Relaxed structures: Ga4P3As

In Ga4P3As, every Ga atom was replaced by Al or In. Each began in the structure of Ga4P3As, and the atoms and the lattice relaxed within its symmetry.

In4P3As (Cm), relaxed in PBE (ABINIT):
{"group": "Cm", "cell": {"a": 14.108, "b": 4.255, "c": 7.366, "beta": 100.06}, "sites": [["As", "2a", 0.3132, 0.5, 0.9384], ["In", "2a", 0.005, 0, 0.001], ["In", "2a", 0.2475, 0, 0.7427], ["In", "2a", 0.2488, 0.5, 0.2564], ["In", "2a", 0.4986, 0, 0.4998], ["P", "2a", 0.0615, 0, 0.6845], ["P", "2a", 0.0631, 0.5, 0.1901], ["P", "2a", 0.3123, 0, 0.437]]}

Al4P3As (Cm), held on the lattice of Ga4P3As, relaxed in PBE (ABINIT):
{"group": "Cm", "cell": {"a": 13.051, "b": 3.938, "c": 6.815, "beta": 100.05}, "sites": [["Al", "2a", 0.0051, 0, 0.0015], ["Al", "2a", 0.2473, 0, 0.7418], ["Al", "2a", 0.2489, 0.5, 0.2569], ["Al", "2a", 0.4988, 0, 0.4999], ["As", "2a", 0.313, 0.5, 0.9381], ["P", "2a", 0.0613, 0, 0.6845], ["P", "2a", 0.0632, 0.5, 0.1903], ["P", "2a", 0.3124, 0, 0.437]]}
